Relaxed structures: Pd4Se

A uniaxial stress strained Pd4Se along [001]. Positive strain is tensile. The atoms and the rest of the lattice relaxed, so that the only stress is the imposed one.

Pd4Se (P-421c), relaxed in PBE (VASP):
{"group": "P-42_1c", "cell": {"a": 5.309, "c": 5.739}, "sites": [["Pd", "8e", 0.1285, 0.7323, 0.3447], ["Se", "2a", 0, 0, 0]]}

Pd4Se (P-421c), +0.5% uniaxial strain along [001], relaxed in r2SCAN (VASP):
{"group": "P-42_1c", "cell": {"a": 5.267, "c": 5.725}, "sites": [["Pd", "8e", 0.1297, 0.7325, 0.3444], ["Se", "2a", 0, 0, 0]]}

Pd4Se (P-421c), +0.5% uniaxial strain along [001], relaxed in PBEsol (GPAW):
{"group": "P-42_1c", "cell": {"a": 5.215, "c": 5.668}, "sites": [["Pd", "8e", 0.1262, 0.7323, 0.3457], ["Se", "2a", 0, 0, 0]]}

Pd4Se (P-421c), +0.5% uniaxial strain along [001], relaxed in PBE (VASP):
{"group": "P-42_1c", "cell": {"a": 5.298, "c": 5.767}, "sites": [["Pd", "8e", 0.1287, 0.7328, 0.3446], ["Se", "2a", 0, 0, 0]]}

Pd4Se (P-421c), +1% uniaxial strain along [001], relaxed in r2SCAN (VASP):
{"group": "P-42_1c", "cell": {"a": 5.257, "c": 5.753}, "sites": [["Pd", "8e", 0.1299, 0.733, 0.3444], ["Se", "2a", 0, 0, 0]]}

Pd4Se (P-421c), +1% uniaxial strain along [001], relaxed in PBEsol (GPAW):
{"group": "P-42_1c", "cell": {"a": 5.204, "c": 5.696}, "sites": [["Pd", "8e", 0.1264, 0.7329, 0.3456], ["Se", "2a", 0, 0, 0]]}

Pd4Se (P-421c), +1% uniaxial strain along [001], relaxed in PBE (VASP):
{"group": "P-42_1c", "cell": {"a": 5.287, "c": 5.796}, "sites": [["Pd", "8e", 0.1289, 0.7334, 0.3446], ["Se", "2a", 0, 0, 0]]}

Pd4Se (P-421c), +1.5% uniaxial strain along [001], relaxed in r2SCAN (VASP):
{"group": "P-42_1c", "cell": {"a": 5.246, "c": 5.782}, "sites": [["Pd", "8e", 0.1302, 0.7335, 0.3443], ["Se", "2a", 0, 0, 0]]}

Pd4Se (P-421c), +1.5% uniaxial strain along [001], relaxed in PBEsol (GPAW):
{"group": "P-42_1c", "cell": {"a": 5.194, "c": 5.725}, "sites": [["Pd", "8e", 0.1266, 0.7335, 0.3455], ["Se", "2a", 0, 0, 0]]}

Pd4Se (P-421c), +1.5% uniaxial strain along [001], relaxed in PBE (VASP):
{"group": "P-42_1c", "cell": {"a": 5.277, "c": 5.825}, "sites": [["Pd", "8e", 0.1292, 0.7339, 0.3445], ["Se", "2a", 0, 0, 0]]}

Pd4Se (P-421c), +1.5% uniaxial strain along [001], other dimensions held, relaxed in r2SCAN (VASP):
{"group": "P-42_1c", "cell": {"a": 5.278, "c": 5.782}, "sites": [["Pd", "8e", 0.1308, 0.7333, 0.344], ["Se", "2a", 0, 0, 0]]}

Pd4Se (P-421c), +1.5% uniaxial strain along [001], other dimensions held, relaxed in PBEsol (GPAW):
{"group": "P-42_1c", "cell": {"a": 5.226, "c": 5.725}, "sites": [["Pd", "8e", 0.1271, 0.7332, 0.3453], ["Se", "2a", 0, 0, 0]]}

Pd4Se (P-421c), +1.5% uniaxial strain along [001], other dimensions held, relaxed in PBE (VASP):
{"group": "P-42_1c", "cell": {"a": 5.308, "c": 5.825}, "sites": [["Pd", "8e", 0.1297, 0.7337, 0.3443], ["Se", "2a", 0, 0, 0]]}
